Relaxed structures: HfSnO4

A uniaxial stress strained HfSnO4 along [001]. Positive strain is tensile. Indices refer to the conventional cell of the ordered crystal (Pmn21). On the tetragonal axes of the simpler crystal in which Sn and Hf aren't told apart, [001] is of the type <100>. The atoms and the rest of the lattice relaxed, so that the only stress is the imposed one.

HfSnO4 (Pmn21), relaxed in r2SCAN+rVV10 (VASP):
{"group": "Pmn2_1", "cell": {"a": 3.202, "b": 9.564, "c": 4.783}, "sites": [["Hf", "2a", 0, 0.3742, 0.0004], ["O", "2a", 0, 0.0258, 0.3063], ["O", "2a", 0, 0.2217, 0.6933], ["O", "2a", 0, 0.5295, 0.305], ["O", "2a", 0, 0.7234, 0.6965], ["Sn", "2a", 0, 0.8761, 0.9985]]}

HfSnO4 (Pmn21), relaxed in LDA (SIESTA):
{"group": "Pmn2_1", "cell": {"a": 3.203, "b": 9.528, "c": 4.771}, "sites": [["Hf", "2a", 0, 0.3758, 0.0005], ["O", "2a", 0, 0.0254, 0.3088], ["O", "2a", 0, 0.224, 0.6939], ["O", "2a", 0, 0.5294, 0.306], ["O", "2a", 0, 0.7209, 0.6933], ["Sn", "2a", 0, 0.8748, 0.9976]]}

HfSnO4 (Pmn21), +1% uniaxial strain along [001], relaxed in r2SCAN (VASP):
{"group": "Pmn2_1", "cell": {"a": 3.2, "b": 9.53, "c": 4.844}, "sites": [["Hf", "2a", 0, 0.3743, 0.0003], ["O", "2a", 0, 0.0248, 0.3084], ["O", "2a", 0, 0.2227, 0.6914], ["O", "2a", 0, 0.5284, 0.3071], ["O", "2a", 0, 0.7242, 0.6943], ["Sn", "2a", 0, 0.8761, 0.9984]]}

HfSnO4 (Pmn21), +1% uniaxial strain along [001], relaxed in PBEsol (Quantum ESPRESSO):
{"group": "Pmn2_1", "cell": {"a": 3.206, "b": 9.541, "c": 4.853}, "sites": [["Hf", "2a", 0, 0.3742, 0.0004], ["O", "2a", 0, 0.0245, 0.3096], ["O", "2a", 0, 0.2227, 0.6906], ["O", "2a", 0, 0.5287, 0.3071], ["O", "2a", 0, 0.7243, 0.6941], ["Sn", "2a", 0, 0.8763, 0.9982]]}

HfSnO4 (Pmn21), +1% uniaxial strain along [001], relaxed in LDA (SIESTA):
{"group": "Pmn2_1", "cell": {"a": 3.2, "b": 9.462, "c": 4.818}, "sites": [["Hf", "2a", 0, 0.3758, 0.0004], ["O", "2a", 0, 0.0238, 0.3116], ["O", "2a", 0, 0.2254, 0.6915], ["O", "2a", 0, 0.5282, 0.308], ["O", "2a", 0, 0.7221, 0.6908], ["Sn", "2a", 0, 0.8748, 0.9976]]}

HfSnO4 (Pmn21), +2% uniaxial strain along [001], relaxed in r2SCAN (VASP):
{"group": "Pmn2_1", "cell": {"a": 3.196, "b": 9.47, "c": 4.892}, "sites": [["Hf", "2a", 0, 0.3743, 0.0003], ["O", "2a", 0, 0.0238, 0.3103], ["O", "2a", 0, 0.2236, 0.6898], ["O", "2a", 0, 0.5275, 0.3085], ["O", "2a", 0, 0.7251, 0.6927], ["Sn", "2a", 0, 0.8761, 0.9984]]}

HfSnO4 (Pmn21), +2% uniaxial strain along [001], relaxed in PBEsol (Quantum ESPRESSO):
{"group": "Pmn2_1", "cell": {"a": 3.202, "b": 9.48, "c": 4.901}, "sites": [["Hf", "2a", 0, 0.3742, 0.0004], ["O", "2a", 0, 0.0234, 0.3116], ["O", "2a", 0, 0.2236, 0.689], ["O", "2a", 0, 0.5278, 0.3085], ["O", "2a", 0, 0.7252, 0.6924], ["Sn", "2a", 0, 0.8763, 0.9982]]}

HfSnO4 (Pmn21), +2% uniaxial strain along [001], relaxed in LDA (SIESTA):
{"group": "Pmn2_1", "cell": {"a": 3.196, "b": 9.397, "c": 4.865}, "sites": [["Hf", "2a", 0, 0.3758, 0.0003], ["O", "2a", 0, 0.0222, 0.3146], ["O", "2a", 0, 0.2267, 0.6892], ["O", "2a", 0, 0.5271, 0.3098], ["O", "2a", 0, 0.7234, 0.6885], ["Sn", "2a", 0, 0.8748, 0.9977]]}

HfSnO4 (Pmn21), +3% uniaxial strain along [001], relaxed in r2SCAN (VASP):
{"group": "Pmn2_1", "cell": {"a": 3.192, "b": 9.41, "c": 4.94}, "sites": [["Hf", "2a", 0, 0.3743, 0.0003], ["O", "2a", 0, 0.0229, 0.3121], ["O", "2a", 0, 0.2245, 0.6883], ["O", "2a", 0, 0.5267, 0.3098], ["O", "2a", 0, 0.7259, 0.6911], ["Sn", "2a", 0, 0.8761, 0.9985]]}

HfSnO4 (Pmn21), +3% uniaxial strain along [001], relaxed in PBEsol (Quantum ESPRESSO):
{"group": "Pmn2_1", "cell": {"a": 3.197, "b": 9.42, "c": 4.949}, "sites": [["Hf", "2a", 0, 0.3742, 0.0003], ["O", "2a", 0, 0.0223, 0.3135], ["O", "2a", 0, 0.2246, 0.6874], ["O", "2a", 0, 0.527, 0.3097], ["O", "2a", 0, 0.726, 0.6908], ["Sn", "2a", 0, 0.8763, 0.9983]]}

HfSnO4 (Pmn21), +3% uniaxial strain along [001], relaxed in r2SCAN+rVV10 (VASP):
{"group": "Pmn2_1", "cell": {"a": 3.19, "b": 9.381, "c": 4.926}, "sites": [["Hf", "2a", 0, 0.3742, 0.0003], ["O", "2a", 0, 0.0222, 0.3128], ["O", "2a", 0, 0.2249, 0.6876], ["O", "2a", 0, 0.5264, 0.3102], ["O", "2a", 0, 0.7265, 0.6907], ["Sn", "2a", 0, 0.8762, 0.9984]]}

HfSnO4 (Pmn21), +3% uniaxial strain along [001], relaxed in LDA (SIESTA):
{"group": "Pmn2_1", "cell": {"a": 3.192, "b": 9.333, "c": 4.913}, "sites": [["Hf", "2a", 0, 0.3759, 0.0002], ["O", "2a", 0, 0.0209, 0.3169], ["O", "2a", 0, 0.2278, 0.6874], ["O", "2a", 0, 0.5261, 0.3113], ["O", "2a", 0, 0.7244, 0.6865], ["Sn", "2a", 0, 0.8747, 0.9977]]}

HfSnO4 (Pmn21), +3% uniaxial strain along [001], other dimensions held, relaxed in r2SCAN (VASP):
{"group": "Pmn2_1", "cell": {"a": 3.203, "b": 9.591, "c": 4.94}, "sites": [["Hf", "2a", 0, 0.3745, 0.0004], ["O", "2a", 0, 0.0251, 0.3092], ["O", "2a", 0, 0.2231, 0.6909], ["O", "2a", 0, 0.528, 0.3081], ["O", "2a", 0, 0.724, 0.6929], ["Sn", "2a", 0, 0.8759, 0.9984]]}

HfSnO4 (Pmn21), +3% uniaxial strain along [001], other dimensions held, relaxed in PBEsol (Quantum ESPRESSO):
{"group": "Pmn2_1", "cell": {"a": 3.21, "b": 9.603, "c": 4.949}, "sites": [["Hf", "2a", 0, 0.3744, 0.0005], ["O", "2a", 0, 0.0247, 0.3106], ["O", "2a", 0, 0.223, 0.6903], ["O", "2a", 0, 0.5284, 0.3077], ["O", "2a", 0, 0.7239, 0.6927], ["Sn", "2a", 0, 0.876, 0.9983]]}

HfSnO4 (Pmn21), +3% uniaxial strain along [001], other dimensions held, relaxed in LDA (SIESTA):
{"group": "Pmn2_1", "cell": {"a": 3.203, "b": 9.53, "c": 4.913}, "sites": [["Hf", "2a", 0, 0.3762, 0.0004], ["O", "2a", 0, 0.0245, 0.312], ["O", "2a", 0, 0.2257, 0.6919], ["O", "2a", 0, 0.528, 0.308], ["O", "2a", 0, 0.7215, 0.6898], ["Sn", "2a", 0, 0.8744, 0.9979]]}
